Hexagonal Sr2CaCr6O12 from first principles

The starting structure is that of BaSr2In6O12 (P3), with In replaced by Cr, and Ba replaced by Ca.

VASP relaxed the atoms and the lattice in PBE+U, with PBE PAW potentials (O, Ca_pv, Cr_pv, Sr_sv), a 520 eV cutoff, Gaussian smearing of 0.05 eV, U = 3.7 eV on Cr d and 3×3×7 k-points along the computed cell's own vectors. r2SCAN was run once at that geometry, with no U, from the same starting spins. Its potential for Cr has the 3p shell in the core. The spins are collinear and spin–orbit coupling is left out, so no moment has an orbital part. An atom's moment is the part within a sphere round it, so the atoms' moments needn't add up to the cell's. In a test, such moments on V to Ni lay typically 0.2 to 0.4 μB from measured ordered moments. In a test, a search of spin orders like the one below ended with antiparallel spins for three in four known antiferromagnets, and with parallel ones for seven in eight ferromagnets.

Computing times, on virtual CPUs of a shared server
Method | k-points | Work | Runs | Total CPU time
PBE+U (VASP) | 3×3×7 | 1 cell of 21 atoms, relaxed | 4 | 55 min
r2SCAN (VASP) | 3×3×7 | 1 cell of 21 atoms, fixed geometry | 1 | 24 min
A total includes any relaxation, mostly from another method's geometry, and further runs for band edges, spin states, other properties or references, whose cells and meshes can differ.

The PBE+U formation energy is against the pure elements, each relaxed by the same method but with no U on Cr. It includes the fitted corrections of Wang et al. (2021) that the Materials Project uses: −0.687 eV for each O and −1.999 eV for each Cr. In a test on known compounds, such values lay typically 0.05 eV per atom from measured enthalpies, and over 0.18 in one case of ten. It doesn't show whether the crystal is stable against other compounds.

The crystal is hexagonal (P-6). Its 21-atom cell in fractional coordinates:
a, b, c = 9.399, 9.399, 3.127 Å; α, β, γ = 90°, 90°, 120°
O 0.3962 0.8843 0.2549
O 0.4881 0.6038 0.2549
O 0.1157 0.5119 0.2549
O 0.6011 0.1118 0.7549
O 0.5107 0.3989 0.7549
O 0.8882 0.4893 0.7549
O 0.3025 0.1089 0.2549
O 0.8064 0.6975 0.2549
O 0.8911 0.1936 0.2549
O 0.7203 0.9008 0.7549
O 0.1805 0.2797 0.7549
O 0.0992 0.8195 0.7549
Ca 0 0 0.2549
Cr 0.9938 0.6512 0.2549
Cr 0.6575 0.0062 0.2549
Cr 0.3488 0.3425 0.2549
Cr 0.005 0.3495 0.7549
Cr 0.3445 0.995 0.7549
Cr 0.6505 0.6555 0.7549
Sr 0.6667 0.3333 0.2549
Sr 0.3333 0.6667 0.7549

Spin moments in μB, in the same order of atoms:
PBE+U: −0.05 −0.05 −0.05 −0.06 −0.06 −0.06 −0.04 −0.04 −0.04 −0.04 −0.04 −0.04 0.03 2.99 2.99 2.99 2.98 2.98 2.98 0.00 0.00
r2SCAN: −0.02 −0.02 −0.02 −0.03 −0.03 −0.03 0.00 0.00 0.00 −0.01 −0.01 −0.01 0.04 2.94 2.94 2.94 2.93 2.93 2.93 0.00 0.01

Net spin moment of the 21-atom cell: PBE+U gives 18.00 μB, r2SCAN gives 17.99 μB
Formation energy: PBE+U gives −2.540 eV/atom
Volume: PBE+U gives 11.39 Å³ per atom

In PBE+U the state given has parallel spins, and a gap at the computed k-points. Its spins started with sizes of 4 μB on Cr. The crystal was first relaxed from a start with parallel spins, and two other patterns of signs were then tried at that geometry. The first state is the one given. The nearest other had antiparallel spins that don't cancel, with a net moment of 6.00 μB for this cell, and lay 5 meV per atom of Cr above it. So small a difference leaves the true order open. The relaxation kept the symmetry of the atoms and their starting spins. Any distortions of under 0.02 Å were then averaged out. The crystal started in the space group P3 and ended in P-6.